Relaxed structures: GdB12

A uniaxial stress strained GdB12 along [110]. Positive strain is tensile. The atoms and the rest of the lattice relaxed, so that the only stress is the imposed one.

GdB12 (Fm-3m), -1% uniaxial strain along [110], spin-polarized, relaxed in PBEsol (VASP):
{"group": "Immm", "cell": {"a": 5.232, "b": 5.286, "c": 7.493}, "sites": [["B", "4f", 0.1627, 0.5, 0], ["B", "4h", 0, 0.3369, 0.5], ["B", "16o", 0.1693, 0.1685, 0.3312], ["Gd", "2a", 0, 0, 0]]}

GdB12 (Fm-3m), +1% uniaxial strain along [110], spin-polarized, relaxed in PBEsol (VASP):
{"group": "Immm", "cell": {"a": 5.284, "b": 5.338, "c": 7.455}, "sites": [["B", "4f", 0.162, 0.5, 0], ["B", "4h", 0, 0.3376, 0.5], ["B", "16o", 0.1689, 0.1683, 0.3313], ["Gd", "2a", 0, 0, 0]]}

GdB12 (Fm-3m), +2% uniaxial strain along [110], spin-polarized, relaxed in PBEsol (VASP):
{"group": "Immm", "cell": {"a": 5.283, "b": 5.391, "c": 7.437}, "sites": [["B", "4f", 0.1616, 0.5, 0], ["B", "4h", 0, 0.3376, 0.5], ["B", "16o", 0.1691, 0.1678, 0.3314], ["Gd", "2a", 0, 0, 0]]}

GdB12 (Fm-3m), +2% uniaxial strain along [110], other dimensions held, spin-polarized, relaxed in PBEsol (VASP):
{"group": "Immm", "cell": {"a": 5.285, "b": 5.391, "c": 7.474}, "sites": [["B", "4f", 0.1618, 0.5, 0], ["B", "4h", 0, 0.3374, 0.5], ["B", "16o", 0.1692, 0.1679, 0.3314], ["Gd", "2a", 0, 0, 0]]}
